Relaxed structures: Li2O

One point defect at a time was put into strained Li2O: Li vacancy; O vacancy. The perfect cell has 24 atoms. Its lattice was held, and the atoms relaxed.

Li2O (R-3m), under +1.6% of biaxial strain in the (111) plane, relaxed in PBEsol (VASP):
{"group": "R-3m", "cell": {"a": 3.294, "c": 7.874}, "sites": [["Li", "6c", 0, 0, 0.2502], ["O", "3a", 0, 0, 0]]}

A neutral Li vacancy in Li2O (R-3m), under +1.6% of biaxial strain in the (111) plane, 24-atom cell, spin-polarized, relaxed in PBEsol (VASP):
{"group": "R3m", "cell": {"a": 6.589, "c": 15.748}, "sites": [["Li", "3a", 0, 0, 0.1257], ["Li", "3a", 0, 0, 0.6263], ["Li", "3a", 0, 0, 0.876], ["Li", "9b", 0.0013, 0.5007, 0.3734], ["Li", "9b", 0.0232, 0.5116, 0.1189], ["Li", "9b", 0.1686, 0.3373, 0.2082], ["Li", "9b", 0.1826, 0.3651, 0.9654], ["O", "3a", 0, 0, 0.0019], ["O", "3a", 0, 0, 0.5044], ["O", "9b", 0.169, 0.3379, 0.8332], ["O", "9b", 0.1747, 0.3495, 0.3312]]}

A neutral O vacancy in Li2O (R-3m), under +1.6% of biaxial strain in the (111) plane, 24-atom cell, relaxed in PBEsol (VASP):
{"group": "R-3m", "cell": {"a": 6.589, "c": 15.748}, "sites": [["Li", "6c", 0, 0, 0.1288], ["Li", "6c", 0, 0, 0.3765], ["Li", "18h", 0.0029, 0.5014, 0.1257], ["Li", "18h", 0.0127, 0.5063, 0.3762], ["O", "3b", 0, 0, 0.5], ["O", "9d", 0, 0.5, 0.5], ["O", "9e", 0, 0.5, 0]]}
